Relaxed structures: HfPtSSe3

In a sheet of HfPtSSe3, every Hf atom was replaced by Zr or Sn. Each began in the structure of HfPtSSe3, and the atoms and the in-plane lattice relaxed within its symmetry.

A sheet of HfPtSSe3, relaxed in r2SCAN (VASP):
12
Lattice="3.6914 0 0 0 12.2311 0 0 0 16.27" pbc="T T F"
Se 0 11.25 6.4
S 0 5.028 6.609
Se 1.846 8.293 6.767
S 1.846 2.221 7.011
Hf 1.846 5.871 8.049
Pt 0 9.291 8.15
Hf 1.846 12.076 8.058
Pt 0 3.152 8.265
Se 0 7.194 9.547
Se 0 1.047 9.633
Se 1.846 10.1 9.722
Se 1.846 3.98 9.818

A sheet of ZrPtSSe3, relaxed in r2SCAN (VASP):
12
Lattice="3.7131 0 0 0 12.233 0 0 0 16.498" pbc="T T F"
Se 0 11.243 6.509
S 0 5.019 6.714
Se 1.857 8.32 6.925
S 1.857 2.247 7.167
Zr 1.857 5.836 8.186
Zr 1.857 12.044 8.198
Pt 0 9.316 8.3
Pt 0 3.174 8.414
Se 0 7.208 9.688
Se 0 1.063 9.779
Se 1.857 10.083 9.893
Se 1.857 3.963 9.988

A sheet of ZrPtSSe3, relaxed in PBE (VASP):
12
Lattice="3.7264 0 0 0 12.214 0 0 0 16.498" pbc="T T F"
Se 0 11.239 6.477
S 0 5.02 6.683
Se 1.863 8.31 6.93
S 1.863 2.241 7.178
Zr 1.863 5.798 8.174
Zr 1.863 12.001 8.193
Pt 0 9.325 8.305
Pt 0 3.186 8.416
Se 0 7.188 9.685
Se 0 1.053 9.782
Se 1.863 10.069 9.924
Se 1.863 3.96 10.014

A sheet of SnPtSSe3, relaxed in r2SCAN (VASP):
12
Lattice="3.7318 0 0 0 12.8863 0 0 0 16.4777" pbc="T T F"
Se 0 11.724 6.74
Se 1.866 8.692 6.833
S 0 5.174 6.944
S 1.866 2.316 7.077
Sn 1.866 6.407 8.25
Pt 0 9.668 8.229
Sn 1.866 0.043 8.266
Pt 0 3.219 8.354
Se 1.866 10.615 9.628
Se 1.866 4.17 9.736
Se 0 7.658 9.746
Se 0 1.19 9.833

A sheet of SnPtSSe3, relaxed in PBE (VASP):
12
Lattice="3.7683 0 0 0 13.0149 0 0 0 16.4777" pbc="T T F"
Se 0 11.83 6.726
Se 1.884 8.789 6.829
S 0 5.212 6.94
S 1.884 2.351 7.082
Pt 0 9.765 8.225
Sn 1.884 0.045 8.265
Sn 1.884 6.47 8.25
Pt 0 3.251 8.353
Se 1.884 10.71 9.626
Se 1.884 4.2 9.738
Se 0 1.213 9.845
Se 0 7.747 9.756
